Triclinic CuH4VO4 from first principles

This crystal was derived from CuH4NiO4 (P-1; itself made from H2NiO2 by substitution) by replacing Ni by V.

How was it computed?
The geometry is from rVV10 (our DFT code, 420 eV cutoff) under symmetry constraints. Single-point runs followed with r2SCAN+rVV10 (our DFT code).

Computing times, on virtual CPUs of a shared Intel Xeon (Granite Rapids) server
Method | k-points | One run
rVV10 (our DFT code) | 9×7×6 | 3.2 min on 2 CPUs
r2SCAN+rVV10 (our DFT code) | 9×7×6 | 3.8 min on 2 CPUs
One run is the wall time to compute the 10-atom cell from scratch, at fixed geometry with those k-points, plus any analysis of its bands, orbitals and charges, which differs between methods.

An atom moved by 1.7 Å as the cell relaxed, so its bonds may not be those that it was built with. The cell's proportions changed by 97% as it relaxed. Relaxed with rVV10 (VASP) in place of rVV10 (our DFT code), this cell has proportions that differ by 3%, so its geometry is uncertain. Bulk CuH4VO4 was computed with parallel spins. At its relaxed geometry under rVV10, the lower of two antiparallel starts ends within 15 meV per magnetic atom, so the true order is left open. The geometry comes from the rVV10 functional, which tends to make lattice constants too large, by up to about 3%.

Where are the atoms?
Triclinic, P-1 (No. 2), with a = 2.996 Å, b = 5.262 Å, c = 6.438 Å, α = 102.8°, β = 94.6°, γ = 101.0°
H 2i (0.261, 0.710, 0.234), 2i (0.690, 0.417, 0.181)
O 2i (0.032, 0.233, 0.773), 2i (0.600, 0.221, 0.160)
V 1a (0, 0, 0)
Cu 1b (0, 0, 1/2)

V has 6 O at 2.00 to 2.10 Å.

What is known of its stability?
At 0 K, rVV10 finds no imaginary vibration at the zone centre.

What does the calculation predict?
Property | rVV10 | r2SCAN+rVV10
Band gap (eV) | 0.27 | 0.73
Formation energy (eV/atom) | −1.242 | n/a
Spin moment per atom (μB) | 0.20 | 0.20
Volume per atom (Å³) | 9.63 | n/a
Bulk modulus (GPa) | 35 | n/a
Harmonic-mean hole mass (m_e) | n/a | 2.07
Shear modulus (GPa) | 12 | n/a

The rVV10 gap is so narrow that the bands may be crossed or inverted.